Computed properties of LuMgTi4Co6 (I4/mmm)

LuMgTi4Co6 was modelled from ScTi2Co3 (P4/mmm) by replacing 50% of the Sc by Lu in an ordered pattern, then replacing Sc by Mg.

How was it computed?
Structure relaxed by r2SCAN in our DFT code. Also run on that structure: PBEsol+SOC (VASP). Relaxed separately: PBEsol (our DFT code) and the machine-learned potential PET-OMat-S.

Computing times, on virtual CPUs of a shared AMD EPYC server
Method | k-points | One run
r2SCAN (our DFT code) | 7×7×7 | 2.8 min on 1 CPU
PBEsol (our DFT code) | 7×7×7 | 2.6 min on 1 CPU
PBEsol+SOC (VASP) | 7×7×7 | not given
PET-OMat-S | n/a | under 1 s on 1 CPU
PBEsol+DMFT (w2dynamics) | 8×8×8 | not given
One run is the wall time to compute the 12-atom cell from scratch, at fixed geometry with those k-points, plus any analysis of its bands, orbitals and charges, which differs between methods. DMFT's k-points and times are for primitive cells, which can have fewer atoms, and one run covers its bands and all the iterations of its loop.

r2SCAN tends to overstate a metal's moments. The density of states is a broadened average over interpolated bands, and can be 20% or more from the value at the Fermi level itself. The spins were started parallel, and another order may lie lower.

What does the calculation predict?
Formation energy (eV/atom): PBEsol gives −0.356, PET-OMat-S gives −0.354
Spin moment per atom (μB): PBEsol gives 0.02, PBEsol+SOC gives 0.23
Volume per atom (Å³): PBEsol gives 13.43, PET-OMat-S gives 13.99
Bulk modulus (GPa): PBEsol gives 150, PET-OMat-S gives 131
Density of states within 0.4 eV of E_F (states/eV per atom): PBEsol gives 0.83, PBEsol+SOC gives 0.77
Shear modulus (GPa): PBEsol gives 55, PET-OMat-S gives 57

The hybrid HSE06 in our DFT code has no result, as its electronic state failed the program's own checks. Dynamical mean-field theory (PBEsol+DMFT in w2dynamics; U = 7.3 eV and J = 0.88 eV on Co d; U = 3.7 eV and J = 0.57 eV on Ti d; no 4f states) describes the paramagnet at 600 K. Such results depend on U and J. The paramagnet is a Fermi liquid. It has a mass enhancement of 1.6 and no large unscreened d moment.

What is known of its stability?
At 0 K, r2SCAN finds no imaginary vibration at the zone centre.

Where are the atoms?
The crystal is tetragonal (I4/mmm). Its primitive cell in fractional coordinates:
a, b, c = 4.263, 4.263, 9.755 Å; α, β, γ = 102.62°, 102.62°, 90°
Lu 0 0 0
Mg 0.5 0.5 0
Ti 0.1705 0.1705 0.3409
Ti 0.6663 0.6663 0.3325
Ti 0.3337 0.3337 0.6675
Ti 0.8295 0.8295 0.6591
Co 0.25 0.75 0.5
Co 0.75 0.25 0.5
Co 0.098 0.598 0.1959
Co 0.598 0.098 0.1959
Co 0.402 0.902 0.8041
Co 0.902 0.402 0.8041